Relaxed structures: ScGaN2

Biaxial strain was applied to ScGaN2 in the (10-10) plane. Positive strain is tensile. Indices refer to the conventional cell of the ordered crystal (R-3m). On the cubic axes of the simpler crystal in which Sc and Ga aren't told apart, (10-10) is of the type {211}. The atoms and the rest of the lattice relaxed, so that the only stress is the imposed one.

ScGaN2 (R-3m), relaxed in optB88-vdW (CP2K):
{"group": "R-3m", "cell": {"a": 3.144, "c": 14.936}, "sites": [["Ga", "3b", 0, 0, 0.5], ["N", "6c", 0, 0, 0.2477], ["Sc", "3a", 0, 0, 0]]}

ScGaN2 (R-3m), -0.5% biaxial strain in the (10-10) plane, relaxed in PBE (VASP):
{"group": "C2/m", "cell": {"a": 5.464, "b": 3.126, "c": 5.294, "beta": 110.53}, "sites": [["Ga", "2d", 0, 0.5, 0.5], ["N", "4i", 0.2455, 0, 0.7412], ["Sc", "2a", 0, 0, 0]]}

ScGaN2 (R-3m), -0.5% biaxial strain in the (10-10) plane, relaxed in r2SCAN (VASP):
{"group": "C2/m", "cell": {"a": 5.422, "b": 3.103, "c": 5.263, "beta": 110.4}, "sites": [["Ga", "2d", 0, 0.5, 0.5], ["N", "4i", 0.2451, 0, 0.739], ["Sc", "2a", 0, 0, 0]]}

ScGaN2 (R-3m), -0.5% biaxial strain in the (10-10) plane, relaxed in optB88-vdW (CP2K):
{"group": "C2/m", "cell": {"a": 5.467, "b": 3.128, "c": 5.29, "beta": 110.54}, "sites": [["Ga", "2d", 0, 0.5, 0.5], ["N", "4i", 0.2463, 0, 0.743], ["Sc", "2a", 0, 0, 0]]}

ScGaN2 (R-3m), +0.5% biaxial strain in the (10-10) plane, relaxed in PBE (VASP):
{"group": "C2/m", "cell": {"a": 5.421, "b": 3.158, "c": 5.31, "beta": 109.42}, "sites": [["Ga", "2d", 0, 0.5, 0.5], ["N", "4i", 0.2488, 0, 0.7413], ["Sc", "2a", 0, 0, 0]]}

ScGaN2 (R-3m), +0.5% biaxial strain in the (10-10) plane, relaxed in r2SCAN (VASP):
{"group": "C2/m", "cell": {"a": 5.383, "b": 3.134, "c": 5.284, "beta": 109.47}, "sites": [["Ga", "2d", 0, 0.5, 0.5], ["N", "4i", 0.2478, 0, 0.7391], ["Sc", "2a", 0, 0, 0]]}

ScGaN2 (R-3m), +0.5% biaxial strain in the (10-10) plane, relaxed in optB88-vdW (CP2K):
{"group": "C2/m", "cell": {"a": 5.425, "b": 3.16, "c": 5.307, "beta": 109.47}, "sites": [["Ga", "2d", 0, 0.5, 0.5], ["N", "4i", 0.2493, 0, 0.7431], ["Sc", "2a", 0, 0, 0]]}

ScGaN2 (R-3m), +1% biaxial strain in the (10-10) plane, relaxed in PBE (VASP):
{"group": "C2/m", "cell": {"a": 5.399, "b": 3.173, "c": 5.315, "beta": 108.76}, "sites": [["Ga", "2d", 0, 0.5, 0.5], ["N", "4i", 0.2492, 0.5, 0.2586], ["Sc", "2a", 0, 0, 0]]}

ScGaN2 (R-3m), +1% biaxial strain in the (10-10) plane, relaxed in r2SCAN (VASP):
{"group": "C2/m", "cell": {"a": 5.364, "b": 3.15, "c": 5.293, "beta": 108.94}, "sites": [["Ga", "2d", 0, 0.5, 0.5], ["N", "4i", 0.2493, 0, 0.7392], ["Sc", "2a", 0, 0, 0]]}

ScGaN2 (R-3m), +1% biaxial strain in the (10-10) plane, relaxed in optB88-vdW (CP2K):
{"group": "C2/m", "cell": {"a": 5.405, "b": 3.176, "c": 5.313, "beta": 108.85}, "sites": [["Ga", "2d", 0, 0.5, 0.5], ["N", "4i", 0.2489, 0.5, 0.2567], ["Sc", "2a", 0, 0, 0]]}

ScGaN2 (R-3m), +1% biaxial strain in the (10-10) plane, other dimensions held, relaxed in PBE (VASP):
{"group": "C2/m", "cell": {"a": 5.442, "b": 3.173, "c": 5.35, "beta": 109.82}, "sites": [["Ga", "2d", 0, 0.5, 0.5], ["N", "4i", 0.248, 0, 0.7415], ["Sc", "2a", 0, 0, 0]]}

ScGaN2 (R-3m), +1% biaxial strain in the (10-10) plane, other dimensions held, relaxed in r2SCAN (VASP):
{"group": "C2/m", "cell": {"a": 5.402, "b": 3.15, "c": 5.321, "beta": 109.78}, "sites": [["Ga", "2d", 0, 0.5, 0.5], ["N", "4i", 0.2473, 0, 0.7393], ["Sc", "2a", 0, 0, 0]]}

ScGaN2 (R-3m), +1% biaxial strain in the (10-10) plane, other dimensions held, relaxed in optB88-vdW (CP2K):
{"group": "C2/m", "cell": {"a": 5.446, "b": 3.176, "c": 5.346, "beta": 109.85}, "sites": [["Ga", "2d", 0, 0.5, 0.5], ["N", "4i", 0.2486, 0, 0.7434], ["Sc", "2a", 0, 0, 0]]}
